Relaxed structures: Mg2STe

Superlattices of Mg2STe and Zn2STe were built with (001) interfaces. Each has n planes of Mg and then n of Zn, and n was varied. Indices refer to the conventional cell of the ordered crystal (I-42d). Each stands free: its atoms and lattice relaxed, so the two kinds of layer share one in-plane lattice. The two pure crystals are given unstrained, in the same structure.

Mg2STe (I-42d), relaxed in HSE06 (VASP):
{"group": "I-42d", "cell": {"a": 6.068, "c": 11.981}, "sites": [["Mg", "8d", 0.2066, 0.25, 0.625], ["S", "4b", 0, 0, 0.5], ["Te", "4a", 0, 0, 0]]}

Zn2STe (I-42d), relaxed in HSE06 (VASP):
{"group": "I-42d", "cell": {"a": 5.784, "c": 11.517}, "sites": [["S", "4b", 0, 0, 0.5], ["Te", "4a", 0, 0, 0], ["Zn", "8d", 0.2104, 0.25, 0.625]]}

Zn2STe (I-42d), relaxed in PBEsol (Quantum ESPRESSO):
{"group": "I-42d", "cell": {"a": 5.71, "c": 11.368}, "sites": [["S", "4b", 0, 0, 0.5], ["Te", "4a", 0, 0, 0], ["Zn", "8d", 0.2083, 0.25, 0.625]]}
